Relaxed structures: Ge5Si

One point defect at a time was put into Ge5Si: Si vacancy; Ge-on-Si antisite; Si-on-Ge antisite (site 2 of 5). The perfect cell has 24 atoms. Its lattice was held, and the atoms relaxed.

A neutral Si vacancy in Ge5Si (P3m1), 24-atom cell, relaxed in PBEsol (GPAW):
{"group": "P3m1", "cell": {"a": 7.981, "c": 9.761}, "sites": [["Ge", "1a", 0, 0, 0.1623], ["Ge", "1b", "1/3", "2/3", 0.4237], ["Ge", "1b", "1/3", "2/3", 0.6837], ["Ge", "1c", "2/3", "1/3", 0.0094], ["Ge", "1c", "2/3", "1/3", 0.748], ["Ge", "3d", 0.1615, 0.3231, 0.0249], ["Ge", "3d", 0.1634, 0.3267, 0.767], ["Ge", "3d", 0.2962, 0.1481, 0.4059], ["Ge", "3d", 0.3268, 0.1634, 0.6644], ["Ge", "3d", 0.5023, 0.0047, 0.3417], ["Si", "3d", 0.0016, 0.5008, 0.0926]]}

A neutral Si-on-Ge antisite (site 2 of 5) in Ge5Si (P3m1), 24-atom cell, relaxed in PBEsol (GPAW):
{"group": "P3m1", "cell": {"a": 7.981, "c": 9.761}, "sites": [["Ge", "1b", "1/3", "2/3", 0.4153], ["Ge", "1b", "1/3", "2/3", 0.6677], ["Ge", "1c", "2/3", "1/3", 0.0029], ["Ge", "1c", "2/3", "1/3", 0.7495], ["Ge", "3d", 0.1663, 0.3326, 0.0051], ["Ge", "3d", 0.1664, 0.3327, 0.7523], ["Ge", "3d", 0.329, 0.1645, 0.4134], ["Ge", "3d", 0.3324, 0.1662, 0.6656], ["Ge", "3d", 0.5, 0.0001, 0.3296], ["Si", "1a", 0, 0, 0.0876], ["Si", "1a", 0, 0, 0.3295], ["Si", "3d", 0.5, 0.0001, 0.0831]]}
